Relaxed structures: W2SSe3

One point defect at a time was put into W2SSe3: Se vacancy (site 2 of 3); Se vacancy (site 3 of 3); Se-on-W antisite (next to 6 Se). The perfect cell has 24 atoms. Its lattice was held, and the atoms relaxed.

A neutral Se vacancy (site 2 of 3) in W2SSe3 (P3m1), 24-atom cell, relaxed in PBE+D3(BJ) (VASP):
{"group": "P3m1", "cell": {"a": 6.495, "c": 12.623}, "sites": [["S", "1a", 0, 0, 0.1184], ["S", "3d", 0.5036, 0.0071, 0.1242], ["Se", "1b", "1/3", "2/3", 0.6173], ["Se", "1b", "1/3", "2/3", 0.8864], ["Se", "3d", 0.0015, 0.5007, 0.3784], ["Se", "3d", 0.3324, 0.1662, 0.6171], ["Se", "3d", 0.3337, 0.1669, 0.8865], ["W", "1a", 0, 0, 0.7521], ["W", "1b", "1/3", "2/3", 0.2433], ["W", "3d", 0.3194, 0.1597, 0.2436], ["W", "3d", 0.5001, 0.0002, 0.7516]]}
